Relaxed structures: SnTe2

The crystal structure of SnTe2 was changed from pyrite to R-3m, Pbca or trigonal prismatic (2H). The composition was held, and the atoms and the lattice relaxed within each structure's symmetry.

SnTe2 (Pa-3), started as pyrite, relaxed in r2SCAN+rVV10 (our DFT code):
{"group": "Pa-3", "cell": {"a": 7.541}, "sites": [["Sn", "4b", 0, 0, 0.5], ["Te", "8c", 0.1063, 0.1063, 0.1063]]}

SnTe2 (Pa-3), started as pyrite, relaxed in rVV10 (our DFT code):
{"group": "Pa-3", "cell": {"a": 7.663}, "sites": [["Sn", "4b", 0, 0, 0.5], ["Te", "8c", 0.1066, 0.1066, 0.1066]]}

SnTe2 (Pa-3), started as pyrite, relaxed in LDA (SIESTA):
{"group": "Pa-3", "cell": {"a": 7.423}, "sites": [["Sn", "4b", 0, 0, 0.5], ["Te", "8c", 0.1103, 0.1103, 0.1103]]}

SnTe2 (R-3m), relaxed in r2SCAN+rVV10 (our DFT code):
{"group": "R-3m", "cell": {"a": 4.214, "c": 36.755}, "sites": [["Sn", "6c", 0, 0, 0.0804], ["Te", "6c", 0, 0, 0.2062], ["Te", "6c", 0, 0, 0.3663]]}

SnTe2 (R-3m), relaxed in rVV10 (our DFT code):
{"group": "R-3m", "cell": {"a": 4.365, "c": 36.124}, "sites": [["Sn", "6c", 0, 0, 0.0812], ["Te", "6c", 0, 0, 0.2035], ["Te", "6c", 0, 0, 0.3645]]}

SnTe2 (R-3m), relaxed in LDA (SIESTA):
{"group": "R-3m", "cell": {"a": 4.233, "c": 35.242}, "sites": [["Sn", "6c", 0, 0, 0.0812], ["Te", "6c", 0, 0, 0.2029], ["Te", "6c", 0, 0, 0.3646]]}

SnTe2 (P63/mmc), unstable to distortion according to a learned potential, relaxed in r2SCAN+rVV10 (our DFT code):
{"group": "P6_3/mmc", "cell": {"a": 4.153, "c": 12.465}, "sites": [["Sn", "2c", "1/3", "2/3", 0.25], ["Te", "4f", "1/3", "2/3", 0.5978]]}

SnTe2 (P63/mmc), unstable to distortion according to a learned potential, relaxed in rVV10 (our DFT code):
{"group": "P6_3/mmc", "cell": {"a": 4.265, "c": 12.635}, "sites": [["Sn", "2c", "1/3", "2/3", 0.25], ["Te", "4f", "1/3", "2/3", 0.5964]]}

SnTe2 (P63/mmc), unstable to distortion according to a learned potential, relaxed in LDA (SIESTA):
{"group": "P6_3/mmc", "cell": {"a": 4.126, "c": 12.392}, "sites": [["Sn", "2c", "1/3", "2/3", 0.25], ["Te", "4f", "1/3", "2/3", 0.5958]]}
